Trigonal PbGeCO from first principles

The starting structure is that of InP (F-43m), with P replaced by equal parts of C and O and In replaced by equal parts of Pb and Ge in one ordered arrangement.

VASP relaxed the cell in PBEsol, with PBE PAW potentials (C, O, Ge_d, Pb_d), a 520 eV cutoff, Gaussian smearing of 0.1 eV. A copy was also relaxed with the machine-learned potential SevenNet-0.

Computing times, on virtual CPUs of a shared server
Method | k-points | One run
PBEsol (VASP) | 13×13×13 | 2.8 min on 1 CPU
LAK (VASP) | 13×13×13 | 7.9 min on 2 CPUs
SevenNet-0 | n/a | under 1 s on 1 CPU
One run is the wall time to compute the 4-atom cell from scratch, at fixed geometry with those k-points, plus any analysis of its bands, orbitals and charges, which differs between methods.

A machine-learned potential finds that this structure, once disturbed, distorts and gains at least 245 meV per atom. The density of states is a broadened average over interpolated bands, and can be 20% or more from the value at the Fermi level itself. The formation energy's elemental references include diamond-cubic C.

data_PbGeCO
_symmetry_space_group_name_H-M 'R3m'
_symmetry_Int_Tables_number 160
_cell_length_a 3.77
_cell_length_b 3.77
_cell_length_c 15.391
_cell_angle_alpha 90
_cell_angle_beta 90
_cell_angle_gamma 120
loop_
_atom_site_label
_atom_site_fract_x
_atom_site_fract_y
_atom_site_fract_z
C1 0 0 0.8808
O1 0 0 0.3539
Ge1 0 0 0.0113
Pb1 0 0 0.5039

Property | Method and value
Formation energy (eV/atom) | PBEsol gives 0.303, SevenNet-0 gives 0.308
Volume per atom (Å³) | PBEsol gives 15.79, SevenNet-0 gives 17.40
Density of states at E_F (states/eV per atom) | PBEsol gives 0.08

It has no band gap in PBEsol.

At 0 K, SevenNet-0 finds it unstable against strain. In PBEsol it is unstable against its elements.